Relaxed structures: MgHfFe4

In MgHfFe4, one Fe atom in 16 was replaced by Mn, Ni or Os. All runs used one cell of 24 atoms, in which the atoms and the lattice relaxed.

MgHfFe4 (F-43m), spin-polarized, relaxed in PBEsol (VASP):
{"group": "F-43m", "cell": {"a": 6.787}, "sites": [["Fe", "16e", 0.1256, 0.1256, 0.3744], ["Hf", "4d", 0.25, 0.25, 0.75], ["Mg", "4a", 0, 0, 0]]}

Mn substituting for Fe in MgHfFe4 (F-43m), 1 in 16, spin-polarized, relaxed in PBEsol (VASP):
{"group": "R3m", "cell": {"a": 9.604, "c": 11.73}, "sites": [["Fe", "9b", 0.0838, 0.1677, 0.54], ["Fe", "9b", 0.1665, 0.0832, 0.2104], ["Fe", "9b", 0.1667, 0.3334, 0.7077], ["Fe", "18c", 0.0838, 0.4163, 0.5418], ["Hf", "3a", 0, 0, 0.7494], ["Hf", "9b", 0.0015, 0.5007, 0.7502], ["Mg", "3a", 0, 0, 0.0003], ["Mg", "9b", 0.1669, 0.3339, 0.3334], ["Mn", "3a", 0, 0, 0.3745]]}

Mn substituting for Fe in MgHfFe4 (F-43m), 1 in 16, spin-polarized, relaxed in r2SCAN (VASP) (doubtful):
{"group": "R3m", "cell": {"a": 9.901, "c": 12.198}, "sites": [["Fe", "9b", 0.0017, 0.5009, 0.3756], ["Fe", "9b", 0.0827, 0.1655, 0.5457], ["Fe", "9b", 0.1709, 0.0854, 0.2039], ["Fe", "18c", 0.0018, 0.2516, 0.875], ["Hf", "3a", 0, 0, 0.7507], ["Hf", "9b", 0.001, 0.5005, 0.7498], ["Mg", "3a", 0, 0, 0.9988], ["Mg", "9b", 0.1672, 0.3345, 0.3334], ["Mn", "3a", 0, 0, 0.3756]]}

Ni substituting for Fe in MgHfFe4 (F-43m), 1 in 16, spin-polarized, relaxed in PBEsol (VASP):
{"group": "R3m", "cell": {"a": 9.59, "c": 11.825}, "sites": [["Fe", "9b", 0.0838, 0.1676, 0.544], ["Fe", "9b", 0.1664, 0.0832, 0.2064], ["Fe", "9b", 0.167, 0.334, 0.7079], ["Fe", "18c", 0.0834, 0.4159, 0.542], ["Hf", "3a", 0, 0, 0.7503], ["Hf", "9b", 0.1678, 0.3355, 0.0834], ["Mg", "3a", 0, 0, 0.9999], ["Mg", "9b", 0.1668, 0.3336, 0.3329], ["Ni", "3a", 0, 0, 0.3739]]}

Ni substituting for Fe in MgHfFe4 (F-43m), 1 in 16, spin-polarized, relaxed in r2SCAN (VASP) (doubtful):
{"group": "R3m", "cell": {"a": 9.824, "c": 12.092}, "sites": [["Fe", "9b", 0.0007, 0.5003, 0.3756], ["Fe", "9b", 0.084, 0.1679, 0.5429], ["Fe", "9b", 0.1672, 0.0836, 0.2075], ["Fe", "18c", 0.0006, 0.2516, 0.8745], ["Hf", "3a", 0, 0, 0.7511], ["Hf", "9b", 0.1683, 0.3366, 0.0835], ["Mg", "3a", 0, 0, 0.0009], ["Mg", "9b", 0.167, 0.3341, 0.3329], ["Ni", "3a", 0, 0, 0.3743]]}

Os substituting for Fe in MgHfFe4 (F-43m), 1 in 16, spin-polarized, relaxed in PBEsol (VASP):
{"group": "R3m", "cell": {"a": 9.632, "c": 11.878}, "sites": [["Fe", "9b", 0.0853, 0.1707, 0.5442], ["Fe", "9b", 0.1669, 0.3337, 0.7078], ["Fe", "9b", 0.1695, 0.0847, 0.2063], ["Fe", "18c", 0.0844, 0.4169, 0.542], ["Hf", "3a", 0, 0, 0.7505], ["Hf", "9b", 0.002, 0.501, 0.7499], ["Mg", "3a", 0, 0, 0.9995], ["Mg", "9b", 0.1676, 0.3352, 0.333], ["Os", "3a", 0, 0, 0.3744]]}

Os substituting for Fe in MgHfFe4 (F-43m), 1 in 16, spin-polarized, relaxed in r2SCAN (VASP) (doubtful):
{"group": "R3m", "cell": {"a": 9.838, "c": 12.19}, "sites": [["Fe", "9b", 0.002, 0.501, 0.3761], ["Fe", "9b", 0.0849, 0.1698, 0.5455], ["Fe", "9b", 0.1688, 0.0844, 0.2048], ["Fe", "18c", 0.0007, 0.2512, 0.8746], ["Hf", "3a", 0, 0, 0.7517], ["Hf", "9b", 0.1673, 0.3346, 0.0828], ["Mg", "3a", 0, 0, 0.9997], ["Mg", "9b", 0.1668, 0.3336, 0.333], ["Os", "3a", 0, 0, 0.3747]]}
